VWCO (R3m)

This crystal was built from VWCN (R3m; itself made from TaNbCN by substitution) by replacing N by O.

How was it computed?
Structure relaxed by PBE in the program VASP. Relaxed separately: the machine-learned potential PET-OMAD-S.

Computing times, on virtual CPUs of a shared server
Method | k-points | One run
PBE (VASP) | 14×14×14 | 83 s on 1 CPU
r2SCAN+rVV10 (VASP) | 14×14×14 | 6.4 min on 2 CPUs
PET-OMAD-S | n/a | under 1 s on 1 CPU
One run is the wall time to compute the 4-atom cell from scratch, at fixed geometry with those k-points, plus any analysis of its bands, orbitals and charges, which differs between methods.

The formation energy's elemental references include diamond-cubic C. The plasma energy is the unscreened one, from the bands' slopes on the Fermi surface, which was sampled on a fine grid of its own, and not on the k-mesh. It is not the plasmon's energy, which is shifted by transitions between bands. Among metals that have been measured, Drude fits to optical data mostly come within 10% of such values for simple and noble metals. They are up to about 40% lower for transition metals and their compounds, and lower still for strongly correlated ones. The mean over directions is a root mean square, and can be far from the value in any one direction: here the values in the basal plane and along c differ by a factor of up to 3.4. Spin-orbit coupling can matter with W: in tests on metals with 5d elements, it lowered the plasma energy by 5% typically and 17% at most. The product ρλ of resistivity and mean free path follows from the Fermi surface alone, which was sampled on a fine grid of its own, and not on the k-mesh. It assumes one mean free path λ for all electrons, and gives neither ρ nor λ by itself. The smaller it is, the less resistivity a thin film's or wire's surfaces add. As a guide to real films it is rough: among metals that have been measured, fits to resistivity against thickness match it for some, and are larger for most, at times tenfold. The mean over directions is a harmonic one, and can be far from the value in any one direction: here the values in the basal plane and along c differ more than tenfold. Spin-orbit coupling can matter with W: in tests on W and Pt, it raised ρλ by 10 to 25%.

Where are the atoms?
The crystal is trigonal (R3m). Its primitive cell in fractional coordinates:
a, b, c = 3.08, 3.08, 5.477 Å; α, β, γ = 106.33°, 90°, 60°
C 0.0049 0.9901 0.9852
O 0.5084 0.9832 0.4748
V 0.725 0.5499 0.8248
W 0.2616 0.4768 0.2151

What does the calculation predict?
Method | Formation energy (eV/atom) | Volume per atom (Å³) | Drude plasma energy (mean over directions), in eV | Resistivity times mean free path, ρλ (mean over directions), in 10⁻¹⁶ Ω m²
PBE | −0.687 | 10.64 | 4.64 | 10.8
PET-OMAD-S | n/a | 9.95 | n/a | n/a

It has no band gap in PBE, and the states at the Fermi level are mainly V d and W d.

What is known of its stability?
At 0 K, PET-OMAD-S finds it unstable, with imaginary vibration in a supercell of 32 atoms (down to 128i cm⁻¹).